Computed properties of ZrTiSe2H2Br2 (R3m)

ZrTiSe2H2Br2 was modelled from HfSeHBr (R3m) by replacing Hf by Ti, then making a 1 + 1 superlattice of Ti and Zr (0001) planes (on the ordered crystal's own axes).

We optimised the atoms and lattice with plane-wave HSE06+D3 in VASP, keeping the symmetry. For comparison we relaxed it with r2SCAN+D3(BJ) (VASP) and the machine-learned potential PET-OMAD-S+D3(BJ).

Computing times, on virtual CPUs of a shared Intel Xeon server
Method | k-points | One run
HSE06+D3 (VASP) | 4×4×4 | not given
r2SCAN+D3(BJ) (VASP) | 8×8×8 | not given
TM (VASP) | 8×8×8 | not given
r2SCAN+rVV10 (VASP) | 8×8×8 | not given
DD-r2SCANH (VASP) | 5×5×5 | not given
PET-OMAD-S+D3(BJ) | n/a | under 1 s on 1 CPU
PBEsol+DMFT (w2dynamics) | 12×12×12 | 11 min on 8 CPUs
One run is the wall time to compute the 8-atom cell from scratch, at fixed geometry with those k-points, plus any analysis of its bands, orbitals and charges, which differs between methods. One run of DD-r2SCANH (VASP) leaves out the run for its permittivity. Semilocal runs correct the energies, forces and stresses of HSE06+D3 (VASP) for a coarse k-mesh, and a single run's time leaves them out. DMFT's k-points and times are for primitive cells, which can have fewer atoms, and one run covers its bands and all the iterations of its loop.

The formation energy's elemental references include the Br2 molecule. HSE06+D3 (VASP): In tests on layered crystals, this functional mostly had a layer's own lattice within 1%, but put the layers 2 to 3% too far apart. The HSE06+D3 k-mesh is coarse, which can put its gap about 0.1 eV off.

Property | Method and value
Band gap (eV) | HSE06+D3 gives 1.98, r2SCAN+D3(BJ) gives 1.36
Formation energy (eV/atom) | r2SCAN+D3(BJ) gives −1.239, PET-OMAD-S+D3(BJ) gives −1.170
Volume per atom (Å³) | HSE06+D3 gives 17.98, r2SCAN+D3(BJ) gives 17.89, PET-OMAD-S+D3(BJ) gives 16.49
Bulk modulus (GPa) | PET-OMAD-S+D3(BJ) gives 53
Harmonic-mean electron mass (m_e) | r2SCAN+D3(BJ) gives 1.728
Harmonic-mean hole mass (m_e) | r2SCAN+D3(BJ) gives 0.97

In HSE06+D3 the gap is indirect. Dynamical mean-field theory (PBEsol+DMFT in w2dynamics; U = 4.6 eV and J = 0.57 eV on Ti d; a static U of 3 eV on Br p and 3 eV on Se p) describes the paramagnet at 600 K. Such results depend on U and J, and a gap is typically 0.6 eV off. The paramagnet is an insulator, whose states are 18% Ti d just below the gap and 86% just above. It has a gap of about 1.1 eV and no large unscreened d moment.

At 0 K, PET-OMAD-S+D3(BJ) finds no imaginary vibration in a supercell of 32 atoms.

data_ZrTiSe2H2Br2
_symmetry_space_group_name_H-M 'R3m'
_symmetry_Int_Tables_number 160
_cell_length_a 3.477
_cell_length_b 3.477
_cell_length_c 41.195
_cell_angle_alpha 90
_cell_angle_beta 90
_cell_angle_gamma 120
loop_
_atom_site_label
_atom_site_fract_x
_atom_site_fract_y
_atom_site_fract_z
H1 0 0 0.6687
H2 0 0 0.1679
Se1 0 0 0.7946
Se2 0 0 0.2912
Br1 0 0 0.3805
Br2 0 0 0.8776
Zr1 0 0 0.0002
Ti1 0 0 0.5007